Relaxed structures: AlB2N3

In AlB2N3, every Al atom was replaced by Sc or In. Each began in the structure of AlB2N3, and the atoms and the lattice relaxed within its symmetry.

AlB2N3 (P63/mmc), unstable to distortion according to a learned potential, relaxed in rev-vdW-DF2 (VASP):
{"group": "P6_3/mmc", "cell": {"a": 2.768, "c": 20.409}, "sites": [["Al", "2b", 0, 0, 0.25], ["B", "4e", 0, 0, 0.0809], ["N", "2c", "1/3", "2/3", 0.25], ["N", "4f", "1/3", "2/3", 0.5809]]}

ScB2N3 (P63/mmc), unstable to distortion according to a learned potential, relaxed in rev-vdW-DF2 (VASP):
{"group": "P6_3/mmc", "cell": {"a": 2.975, "c": 17.671}, "sites": [["B", "4e", 0, 0, 0.075], ["N", "2c", "1/3", "2/3", 0.25], ["N", "4f", "1/3", "2/3", 0.5798], ["Sc", "2b", 0, 0, 0.25]]}

ScB2N3 (P63/mmc), held on the lattice of AlB2N3, relaxed in rev-vdW-DF2 (VASP):
{"group": "P6_3/mmc", "cell": {"a": 2.768, "c": 20.418}, "sites": [["B", "4e", 0, 0, 0.0778], ["N", "2c", "1/3", "2/3", 0.25], ["N", "4f", "1/3", "2/3", 0.5786], ["Sc", "2b", 0, 0, 0.25]]}
